Relaxed structures: La2Pt4NiGa3

In La2Pt4NiGa3, one Ga atom in 9 (5-fold site) was replaced by Si or Pb. All runs used one cell of 30 atoms, in which the atoms and the lattice relaxed.

La2Pt4NiGa3 (C222), relaxed in r2SCAN:
{"group": "C222", "cell": {"a": 5.894, "b": 5.91, "c": 10.861}, "sites": [["Ga", "2b", 0, 0.5, 0], ["Ga", "4k", 0.25, 0.25, 0.3681], ["La", "4k", 0.25, 0.25, 0.7608], ["Ni", "2a", 0, 0, 0], ["Pt", "2c", 0, 0.5, 0.5], ["Pt", "2d", 0, 0, 0.5], ["Pt", "4k", 0.25, 0.25, 0.1362]]}

La2Pt4NiGa3 (C222), relaxed in PBEsol:
{"group": "C222", "cell": {"a": 5.828, "b": 5.844, "c": 10.859}, "sites": [["Ga", "2b", 0, 0.5, 0], ["Ga", "4k", 0.25, 0.25, 0.3669], ["La", "4k", 0.25, 0.25, 0.7611], ["Ni", "2a", 0, 0, 0], ["Pt", "2c", 0, 0.5, 0.5], ["Pt", "2d", 0, 0, 0.5], ["Pt", "4k", 0.25, 0.25, 0.1372]]}

La2Pt4NiGa3 (C222), relaxed in HSE06:
{"group": "C222", "cell": {"a": 5.852, "b": 5.869, "c": 11.008}, "sites": [["Ga", "2b", 0, 0.5, 0], ["Ga", "4k", 0.25, 0.25, 0.3683], ["La", "4k", 0.25, 0.25, 0.7611], ["Ni", "2a", 0, 0, 0], ["Pt", "2c", 0, 0.5, 0.5], ["Pt", "2d", 0, 0, 0.5], ["Pt", "4k", 0.25, 0.25, 0.1389]]}

La2Pt4NiGa3 (C222), relaxed in HSE12:
{"group": "C222", "cell": {"a": 5.842, "b": 5.859, "c": 11.018}, "sites": [["Ga", "2b", 0, 0.5, 0], ["Ga", "4k", 0.25, 0.25, 0.3685], ["La", "4k", 0.25, 0.25, 0.7608], ["Ni", "2a", 0, 0, 0], ["Pt", "2c", 0, 0.5, 0.5], ["Pt", "2d", 0, 0, 0.5], ["Pt", "4k", 0.25, 0.25, 0.1392]]}

Si substituting for Ga (5-fold site) in La2Pt4NiGa3 (C222), 1 in 9, relaxed in r2SCAN:
30
Lattice="4.1754 -4.1757 0 4.1472 8.3232 0 0 0 10.8362" pbc="T T T"
Ni 4.166 -0.009 0.016
Pt 2.063 -0.013 1.466
Pt 2.093 4.17 1.466
Pt 6.24 4.152 1.506
La 4.147 -2.11 2.508
La 4.185 2.091 2.508
La 4.152 6.24 2.699
Ga 2.119 0.029 3.981
Ga 6.213 -0.048 3.981
Ga 6.24 4.152 4.03
Pt 2.099 -2.069 5.455
Pt 0.018 0.009 5.451
Pt 4.166 -0.009 5.468
Pt 2.078 2.078 5.459
Pt 6.233 2.051 5.455
Pt 4.138 4.148 5.451
Si 4.152 6.24 6.66
Ga 4.185 -2.082 6.924
Ga 4.147 2.063 6.924
La 6.24 4.152 8.182
La 2.094 0.003 8.283
La 6.238 -0.022 8.283
Pt 4.152 6.24 9.026
Pt 4.104 -2.156 9.467
Pt 4.228 2.137 9.467
Ga 2.078 2.078 10.825
Ga 6.422 2.084 10.825
Ni 4.174 4.395 10.813
Ga 6.057 6.22 10.825
Ni 4.13 8.085 10.813

Si substituting for Ga (5-fold site) in La2Pt4NiGa3 (C222), 1 in 9, relaxed in PBEsol:
30
Lattice="4.1126 -4.1129 0 4.12 8.2333 0 0 0 10.849" pbc="T T T"
Ni 4.115 0.002 0.014
Pt 2.035 -0.01 1.476
Pt 2.083 4.128 1.476
Pt 6.175 4.119 1.519
La 4.089 -2.071 2.504
La 4.141 2.076 2.504
La 4.119 6.176 2.7
Ga 2.093 0.036 3.971
Ga 6.137 -0.031 3.971
Ga 6.175 4.119 4.018
Pt 2.072 -2.038 5.463
Pt 0.019 0.014 5.459
Pt 4.115 0.002 5.473
Pt 6.158 2.043 5.463
Pt 2.059 2.059 5.467
Pt 4.099 4.104 5.459
Si 4.119 6.176 6.684
Ga 4.132 -2.04 6.951
Ga 4.098 2.045 6.951
La 6.175 4.119 8.19
La 2.067 0.006 8.298
La 6.163 -0.001 8.298
Pt 4.119 6.176 9.04
Pt 4.047 -2.117 9.466
Pt 4.183 2.122 9.466
Ga 2.059 2.059 10.838
Ga 6.349 2.081 10.836
Ni 4.139 4.331 10.821
Ga 6.001 6.157 10.836
Ni 4.098 8.02 10.821

Si substituting for Ga (5-fold site) in La2Pt4NiGa3 (C222), 1 in 9, relaxed in HSE06:
30
Lattice="4.1314 -4.1277 0 4.1461 8.2701 0 0 0 10.9812" pbc="T T T"
Ni 4.136 0.005 0.022
Pt 2.046 -0.001 1.512
Pt 2.096 4.139 1.512
Pt 6.209 4.14 1.562
La 4.107 -2.082 2.526
La 4.166 2.092 2.526
La 4.144 6.204 2.737
Ga 2.111 0.045 4.033
Ga 6.162 -0.035 4.033
Ga 6.209 4.14 4.085
Pt 2.08 -2.043 5.528
Pt 0.019 0.012 5.524
Pt 4.136 0.005 5.549
Pt 2.071 2.069 5.543
Pt 6.192 2.053 5.528
Pt 4.122 4.125 5.524
Si 4.144 6.204 6.734
Ga 4.152 -2.047 7.027
Ga 4.121 2.057 7.027
La 6.209 4.14 8.289
La 2.077 0.009 8.401
La 6.195 0.001 8.401
Pt 4.144 6.204 9.088
Pt 4.059 -2.134 9.576
Pt 4.213 2.144 9.576
Ga 2.071 2.069 10.964
Ga 6.392 2.087 10.97
Ni 4.167 4.428 10.955
Ga 6.027 6.193 10.97
Ni 4.121 7.98 10.955

Pb substituting for Ga (5-fold site) in La2Pt4NiGa3 (C222), 1 in 9, relaxed in r2SCAN:
30
Lattice="4.1749 -4.163 0 4.2341 8.3848 0 0 0 11.0014" pbc="T T T"
Ga 2.296 -1.953 0.043
Ga 6.093 1.992 0.043
Ni 4.297 -3.904 0.066
Ni 4.093 3.944 0.066
Pt 6.312 4.212 1.362
Pt 6.212 -0.037 1.566
Pt 2.177 0.076 1.566
La 4.224 6.293 2.445
La 4.189 -2.088 2.693
La 4.2 2.128 2.693
Ga 6.312 4.212 3.895
Ga 2.093 -0.002 4.063
Ga 6.297 0.041 4.063
Pt 6.298 2.157 5.373
Pt 4.247 4.203 5.362
Pt 8.376 4.22 5.362
Pt 6.325 6.267 5.373
Pt 4.195 0.02 5.507
Pt 2.107 2.101 5.508
Ga 4.135 -2.133 6.859
Ga 4.254 2.172 6.859
Pb 4.224 6.293 7.172
La 6.22 -0.021 8.355
La 2.169 0.06 8.355
La 6.312 4.212 8.687
Pt 4.237 -2.042 9.364
Pt 4.153 2.081 9.364
Pt 4.224 6.293 9.997
Ni 4.195 0.02 10.966
Ga 2.107 2.101 10.995

Pb substituting for Ga (5-fold site) in La2Pt4NiGa3 (C222), 1 in 9, relaxed in PBEsol:
30
Lattice="4.1199 -4.1093 0 4.1889 8.2872 0 0 0 11.0134" pbc="T T T"
Ga 2.281 -1.904 0.044
Ga 6.004 1.95 0.044
Ni 0.143 0.262 0.066
Ni 4.023 3.893 0.066
Pt 6.237 4.166 1.345
Pt 6.125 -0.041 1.592
Pt 2.161 0.086 1.592
La 4.177 6.221 2.423
La 4.136 -2.062 2.702
La 4.149 2.108 2.702
Ga 6.237 4.166 3.866
Ga 2.072 0.002 4.063
Ga 6.214 0.043 4.063
Pt 6.236 2.143 5.377
Pt 4.204 4.17 5.367
Pt 8.271 4.163 5.367
Pt 6.239 6.189 5.377
Pt 4.143 0.023 5.52
Pt 2.083 2.078 5.518
Ga 4.07 -2.116 6.874
Ga 4.216 2.162 6.874
Pb 4.177 6.221 7.206
La 6.139 -0.02 8.358
La 2.147 0.066 8.358
La 6.237 4.166 8.739
Pt 4.185 -2.014 9.355
Pt 4.101 2.059 9.355
Pt 4.177 6.221 10.005
Ni 4.143 0.023 10.973
Ga 2.083 2.078 11.001

Pb substituting for Ga (5-fold site) in La2Pt4NiGa3 (C222), 1 in 9, relaxed in HSE06:
30
Lattice="4.1459 -4.1331 0 4.2048 8.3246 0 0 0 11.1415" pbc="T T T"
Ga 2.295 -1.92 0.042
Ga 6.036 1.959 0.042
Ni 0.155 0.301 0.07
Ni 4.031 3.871 0.07
Pt 6.268 4.182 1.382
Pt 6.158 -0.038 1.634
Pt 2.173 0.077 1.634
La 4.195 6.248 2.44
La 4.159 -2.08 2.731
La 4.172 2.119 2.731
Ga 6.268 4.182 3.933
Ga 2.078 -0.006 4.126
Ga 6.253 0.045 4.126
Pt 6.269 2.148 5.446
Pt 4.223 4.19 5.434
Pt 8.313 4.174 5.434
Pt 6.267 6.215 5.446
Pt 4.166 0.019 5.576
Pt 2.093 2.086 5.573
Ga 4.1 -2.127 6.934
Ga 4.231 2.166 6.934
Pb 4.195 6.248 7.274
La 6.177 -0.017 8.467
La 2.154 0.056 8.467
La 6.268 4.182 8.828
Pt 4.207 -2.025 9.435
Pt 4.124 2.064 9.435
Pt 4.195 6.248 10.1
Ni 4.166 0.019 11.097
Ga 2.093 2.086 11.137

Pb substituting for Ga (5-fold site) in La2Pt4NiGa3 (C222), 1 in 9, relaxed in HSE12:
30
Lattice="4.1416 -4.1247 0 4.2031 8.3105 0 0 0 11.1437" pbc="T T T"
Ga 2.303 -1.918 0.04
Ga 6.021 1.958 0.04
Ni 4.301 -3.8 0.076
Ni 4.023 3.841 0.076
Pt 6.264 4.176 1.386
Pt 6.149 -0.035 1.639
Pt 2.175 0.075 1.639
La 4.193 6.238 2.433
La 4.157 -2.078 2.737
La 4.168 2.118 2.737
Ga 6.264 4.176 3.938
Ga 2.074 -0.01 4.13
Ga 6.25 0.05 4.13
Pt 4.22 4.188 5.437
Pt 8.307 4.163 5.437
Pt 6.268 2.147 5.452
Pt 6.259 6.204 5.452
Pt 4.162 0.02 5.571
Pt 2.091 2.083 5.566
Ga 4.098 -2.123 6.926
Ga 4.226 2.164 6.926
Pb 4.193 6.238 7.284
La 6.173 -0.012 8.465
La 2.151 0.053 8.465
La 6.264 4.176 8.831
Pt 4.207 -2.018 9.423
Pt 4.117 2.059 9.423
Pt 4.193 6.238 10.119
Ni 4.162 0.02 11.096
Ga 2.091 2.083 11.139
